Computed properties of MgHgZn2Te4 (P3m1)

This crystal was derived from MgHgZn2S4 (P3m1; itself made from ZnS by substitution) by replacing S by Te.

Method
r2SCAN: meta-GGA DFT (our DFT code), gave the structure
HSE06: hybrid DFT (our DFT code), at the r2SCAN geometry

Computing times, on virtual CPUs of a shared AMD EPYC server
Method | k-points | One run
r2SCAN (our DFT code) | 7×7×2 | 73 s on 1 CPU
GLLB-SC (GPAW) | 7×7×2 | not given
TASK (GPAW) | 7×7×2 | not given
ωB97X (VASP) | 4×4×1 | not given
HSE06 (our DFT code) | 4×4×1 | 83 s on 1 CPU
One run is the wall time to compute the 8-atom cell from scratch, at fixed geometry with those k-points, plus any analysis of its bands, orbitals and charges, which differs between methods. Semilocal runs correct the energies, forces and stresses of HSE06 (our DFT code) for a coarse k-mesh, and a single run's time leaves them out.

Spin-orbit coupling is left out of the properties listed below, though the crystal holds Hg and Te. For the thermal conductivity, force constants were fitted to randomly displaced supercells, with k-meshes of their own, for the phonons' Boltzmann equation with three-phonon, four-phonon and isotope scattering. The crystal is perfect, ordered and at its 0 K volume, and conduction and scattering by electrons are left out. With r2SCAN or PBEsol, half of about 90 measured crystals came within a fifth and nine in ten within a factor of 2, not counting the softest and most anharmonic, for which no value is given. A random alloy can conduct several times less than an ordered one, and tens of times less if its masses differ widely. A learned potential lacks long-range dipole forces, and is typically 10 to 25% from DFT. The HSE06 k-mesh is coarse, which can put its gap about 0.05 eV off.

Structure
The crystal is trigonal (P3m1). Its primitive cell in POSCAR format:
MgHgZn2Te4
1.0
4.4488 0 0
-2.2244 3.8528 0
0 0 14.7162
Mg Te Zn Hg
1 4 2 1
Direct
0 0 0.7428
0 0 0.9329
0.6667 0.3333 0.4378
0.3333 0.6667 0.6743
0.3333 0.6667 0.2009
0.6667 0.3333 0.2568
0.3333 0.6667 0.4944
0.3333 0.6667 0.0101

Properties
Band gap (eV): r2SCAN gives 0.95, HSE06 gives 1.35
Formation energy (eV/atom): r2SCAN gives −0.571
Volume per atom (Å³): r2SCAN gives 31.53
Mean lattice thermal conductivity at 300 K (W/(m K)): r2SCAN gives 2.68

In r2SCAN the gap is direct; the valence edge is mainly Te p; the conduction edge is mainly Hg s, Zn s and Te s. ωB97X typically makes a semiconductor's gap 4.2 eV too wide. The hybrid ωB97X in the program VASP disagrees on the band gap, giving 5.39 eV. PBEsol in our DFT code disagrees on the band gap, giving 0.51 eV.

Stability
At 0 K, r2SCAN finds no imaginary vibration at the zone centre.